Relaxed structures: Ti6CuTe2

The outermost plane of Ti on both faces of a (10-10) film of Ti6CuTe2 was replaced by V, Zr or Hf. The film has 18 atoms in its cell. They relaxed, at the in-plane lattice that an earlier step gave it.

A (10-10) film of Ti6CuTe2, about 12 Å thick (on the ordered crystal's own axes), relaxed in PBEsol:
18
Lattice="7.0617 0 0 0 3.5693 0 0 0 23.9888" pbc="T T F"
Te 6.979 1.785 6.777
Ti 2.074 0 6.855
Ti 4.299 1.785 7.467
Ti 6.388 0 8.943
Ti 1.822 1.785 8.901
Cu 3.603 0 8.96
Ti 4.413 1.785 10.397
Te 0.033 1.785 10.985
Ti 2.168 0 11.365
Ti 5.699 0 12.624
Te 3.564 1.785 13.004
Ti 0.882 1.785 13.592
Cu 0.072 0 15.029
Ti 2.857 0 15.045
Ti 5.353 1.785 15.087
Ti 0.768 1.785 16.522
Ti 5.604 0 17.134
Te 3.448 1.785 17.212

A (10-10) film of Ti6CuTe2, about 12 Å thick (on the ordered crystal's own axes), with V for the outermost Ti, spin-polarized, relaxed in PBEsol:
18
Lattice="7.0617 0 0 0 3.5693 0 0 0 23.4356" pbc="T T F"
Te 6.996 1.785 6.492
V 2.031 0 6.722
Ti 4.308 1.785 7.17
Ti 6.374 0 8.65
Ti 1.832 1.785 8.624
Cu 3.614 0 8.698
Ti 4.418 1.785 10.124
Te 0.039 1.785 10.698
Ti 2.167 0 11.103
Ti 5.698 0 12.333
Te 3.569 1.785 12.738
Ti 0.887 1.785 13.312
Cu 0.084 0 14.737
Ti 2.843 0 14.786
Ti 5.363 1.785 14.811
Ti 0.777 1.785 16.265
V 5.562 0 16.714
Te 3.465 1.785 16.943

A (10-10) film of Ti6CuTe2, about 12 Å thick (on the ordered crystal's own axes), with Zr for the outermost Ti, spin-polarized, relaxed in PBEsol:
18
Lattice="7.0617 0 0 0 3.5693 0 0 0 23.4356" pbc="T T F"
Zr 2.156 0 6.326
Te 6.943 1.785 6.464
Ti 4.333 1.785 7.222
Ti 6.398 0 8.648
Ti 1.807 1.785 8.614
Cu 3.575 0 8.694
Ti 4.395 1.785 10.125
Te 0.021 1.785 10.701
Ti 2.15 0 11.097
Ti 5.681 0 12.339
Te 3.552 1.785 12.734
Ti 0.864 1.785 13.311
Cu 0.044 0 14.742
Ti 2.867 0 14.788
Ti 5.338 1.785 14.821
Ti 0.802 1.785 16.214
Te 3.412 1.785 16.972
Zr 5.687 0 17.11

A (10-10) film of Ti6CuTe2, about 12 Å thick (on the ordered crystal's own axes), with Hf for the outermost Ti, spin-polarized, relaxed in PBEsol:
18
Lattice="7.0617 0 0 0 3.5693 0 0 0 23.4356" pbc="T T F"
Hf 2.153 0 6.386
Te 6.938 1.785 6.455
Ti 4.324 1.785 7.205
Ti 1.801 1.785 8.62
Cu 3.583 0 8.69
Ti 6.407 0 8.651
Ti 4.4 1.785 10.12
Te 0.022 1.785 10.707
Ti 2.15 0 11.098
Ti 5.681 0 12.338
Te 3.552 1.785 12.729
Ti 0.869 1.785 13.316
Cu 0.052 0 14.745
Ti 2.876 0 14.784
Ti 5.332 1.785 14.816
Ti 0.793 1.785 16.231
Hf 5.684 0 17.05
Te 3.408 1.785 16.98
